Relaxed structures: InP

Shear strain was applied to InP between [11-20] and [1-100]. The strain is the decrease of the right angle between them, in hundredths of a radian. Only the atoms relaxed in the strained cells.

InP (P63mc), +2.25% shear strain between [11-20] and [1-100], relaxed in PBE (VASP):
{"group": "P2_1", "cell": {"a": 4.166, "b": 6.901, "c": 4.207, "beta": 119.03}, "sites": [["In", "2a", 0.3334, 0.9974, 0.666], ["P", "2a", 0.3331, 0.6226, 0.6719]]}

InP (P63mc), +4.5% shear strain between [11-20] and [1-100], relaxed in PBE (VASP):
{"group": "P2_1", "cell": {"a": 4.125, "b": 6.901, "c": 4.208, "beta": 118.05}, "sites": [["In", "2a", 0.3336, 0.9974, 0.6651], ["P", "2a", 0.3325, 0.6226, 0.6772]]}

InP (P63mc), +6.75% shear strain between [11-20] and [1-100], relaxed in PBE (VASP):
{"group": "P2_1", "cell": {"a": 4.084, "b": 6.901, "c": 4.209, "beta": 117.07}, "sites": [["In", "2a", 0.3342, 0.9973, 0.6644], ["P", "2a", 0.3314, 0.6227, 0.6823]]}
